Crystal record: Na4CuMnF8 (P4/mmm)

The starting structure is that of K2CuF4 (I4/mcm), with the Cu on one of its sites replaced by Mn, and K replaced by Na.

VASP relaxed the atoms and the lattice in PBE+U, with PBE PAW potentials (F, Na_pv, Mn_pv, Cu), a 520 eV cutoff, Gaussian smearing of 0.05 eV, U = 3.9 eV on Mn d and 4×4×4 k-points along the computed cell's own vectors. r2SCAN was run once at that geometry, with no U, from the same starting spins. The spins are collinear and spin–orbit coupling is left out, so no moment has an orbital part. An atom's moment is the part within a sphere round it, so the atoms' moments needn't add up to the cell's. In a test, such moments on V to Ni lay typically 0.2 to 0.4 μB from measured ordered moments. In a test, a search of spin orders like the one below ended with antiparallel spins for three in four known antiferromagnets, and with parallel ones for seven in eight ferromagnets.

Computing times, on virtual CPUs of a shared server
Method | k-points | Work | Runs | Total CPU time
PBE+U (VASP) | 4×4×4 | 1 cell of 28 atoms, relaxed | 5 | 5.8 h
r2SCAN (VASP) | 4×4×4 | 1 cell of 28 atoms, fixed geometry | 1 | 3.4 h
A total includes any relaxation, mostly from another method's geometry, and further runs for band edges, spin states, other properties or references, whose cells and meshes can differ.

A machine-learned potential finds that the relaxed structure, once disturbed, distorts and gains about 58 meV per atom or more. In a metal, r2SCAN tends to overstate moments. The PBE+U formation energy is against the pure elements, each relaxed by the same method but with no U on Mn. It includes the fitted corrections of Wang et al. (2021) that the Materials Project uses: −0.462 eV for each F and −1.668 eV for each Mn. In a test on known compounds, such values lay typically 0.05 eV per atom from measured enthalpies, and over 0.18 in one case of ten. It doesn't show whether the crystal is stable against other compounds.

Net spin moment of the 28-atom cell: PBE+U gives 11.87 μB, r2SCAN gives 11.75 μB
Formation energy: PBE+U gives −2.664 eV/atom
Volume: PBE+U gives 14.36 Å³ per atom

In PBE+U the state given has parallel spins, and no gap or one of under 0.1 eV. Its spins started with sizes of 5 μB on Mn and 1 μB on Cu. The crystal was first relaxed from a start with parallel spins, and two other patterns of signs were then tried at that geometry. The first state is the one given. The nearest other had antiparallel spins that don't cancel, with a net moment of 8.00 μB for this cell, and lay within 1 meV per atom of Cu or Mn of it, above or below. So small a difference leaves the true order open. The relaxation kept the symmetry of the atoms and their starting spins. Any distortions of under 0.02 Å were then averaged out. The crystal started in the space group I4/mcm and ended in P4/mmm.

The crystal is tetragonal (P4/mmm). Its 28-atom cell in JSON:
{"lattice_angstrom": [[0.0, -5.8288, 0.0], [-5.8288, 0.0, 0.0], [2.9144, -2.9144, -11.8337]], "species": ["F", "F", "F", "F", "F", "F", "F", "F", "F", "F", "F", "F", "F", "F", "F", "F", "Na", "Na", "Na", "Na", "Na", "Na", "Na", "Na", "Mn", "Mn", "Cu", "Cu"], "fractional": [[0.1675, 0.8325, 0.6649], [0.5, 0.5, 0.5], [0.0891, 0.4109, 0.8219], [0.0, 0.5, 0.5], [0.25, 0.25, 0.0], [0.8325, 0.1675, 0.3351], [0.5891, 0.9109, 0.8219], [0.9109, 0.5891, 0.1781], [0.3325, 0.6675, 0.3351], [0.5, 0.0, 0.5], [0.75, 0.75, 0.0], [0.4109, 0.0891, 0.1781], [0.25, 0.75, 0.0], [0.6675, 0.3325, 0.6649], [0.75, 0.25, 0.0], [0.0, 0.0, 0.5], [0.424, 0.576, 0.1521], [0.576, 0.424, 0.8479], [0.924, 0.076, 0.1521], [0.076, 0.924, 0.8479], [0.3175, 0.1825, 0.365], [0.6825, 0.8175, 0.635], [0.1825, 0.3175, 0.635], [0.8175, 0.6825, 0.365], [0.5, 0.0, 0.0], [0.0, 0.5, 0.0], [0.75, 0.25, 0.5], [0.25, 0.75, 0.5]]}

Spin moments in μB, in the same order of atoms:
PBE+U: 0.06 0.07 0.03 0.07 0.04 0.06 0.03 0.03 0.06 0.07 0.04 0.03 0.04 0.06 0.04 0.07 0.00 0.00 0.00 0.00 0.00 0.00 0.00 0.00 4.64 4.64 0.71 0.71
r2SCAN: 0.05 0.05 0.04 0.05 0.06 0.05 0.04 0.04 0.05 0.05 0.06 0.04 0.06 0.05 0.06 0.05 0.00 0.00 0.00 0.00 0.00 0.00 0.00 0.00 4.56 4.56 0.73 0.73